Relaxed structures: LaIrAl3

In LaIrAl3, one La atom in 5 was replaced by Zr, Nd or Gd. All runs used one cell of 25 atoms, in which the atoms and the lattice relaxed.

Zr substituting for La in LaIrAl3 (I4mm), 1 in 5, relaxed in PBEsol:
{"group": "I4", "cell": {"a": 9.487, "c": 10.789}, "sites": [["Al", "2a", 0, 0, 0.4082], ["Al", "4b", 0, 0.5, 0.256], ["Al", "8c", 0.0975, 0.1946, 0.2439], ["Al", "8c", 0.0982, 0.1989, 0.753], ["Al", "8c", 0.0989, 0.7095, 0.9118], ["Ir", "2a", 0, 0, 0.6336], ["Ir", "8c", 0.1019, 0.6958, 0.1349], ["La", "8c", 0.0982, 0.6978, 0.503], ["Zr", "2a", 0, 0, 0.9624]]}

Zr substituting for La in LaIrAl3 (I4mm), 1 in 5, relaxed in r2SCAN:
{"group": "I4", "cell": {"a": 9.568, "c": 10.814}, "sites": [["Al", "2a", 0, 0, 0.4081], ["Al", "4b", 0, 0.5, 0.2555], ["Al", "8c", 0.0971, 0.194, 0.2427], ["Al", "8c", 0.0982, 0.7103, 0.9131], ["Al", "8c", 0.0983, 0.1984, 0.753], ["Ir", "2a", 0, 0, 0.6344], ["Ir", "8c", 0.1022, 0.6958, 0.1366], ["La", "8c", 0.098, 0.698, 0.502], ["Zr", "2a", 0, 0, 0.9597]]}

Gd substituting for La in LaIrAl3 (I4mm), 1 in 5, spin-polarized, relaxed in PBEsol:
{"group": "I4", "cell": {"a": 9.515, "c": 10.829}, "sites": [["Al", "2a", 0, 0, 0.4103], ["Al", "4b", 0, 0.5, 0.2499], ["Al", "8c", 0.0998, 0.7033, 0.907], ["Al", "8c", 0.1003, 0.1978, 0.2508], ["Al", "8c", 0.1003, 0.2017, 0.7484], ["Gd", "2a", 0, 0, 0.0018], ["Ir", "2a", 0, 0, 0.6336], ["Ir", "8c", 0.0972, 0.7023, 0.1314], ["La", "8c", 0.1001, 0.6984, 0.5017]]}

Gd substituting for La in LaIrAl3 (I4mm), 1 in 5, spin-polarized, relaxed in r2SCAN:
{"group": "I4", "cell": {"a": 9.597, "c": 10.852}, "sites": [["Al", "2a", 0, 0, 0.4107], ["Al", "4b", 0, 0.5, 0.2497], ["Al", "8c", 0.0997, 0.1973, 0.2495], ["Al", "8c", 0.1, 0.7032, 0.9076], ["Al", "8c", 0.1001, 0.2013, 0.7486], ["Gd", "2a", 0, 0, 0.9991], ["Ir", "2a", 0, 0, 0.6349], ["Ir", "8c", 0.0979, 0.7017, 0.1328], ["La", "8c", 0.1, 0.6984, 0.501]]}
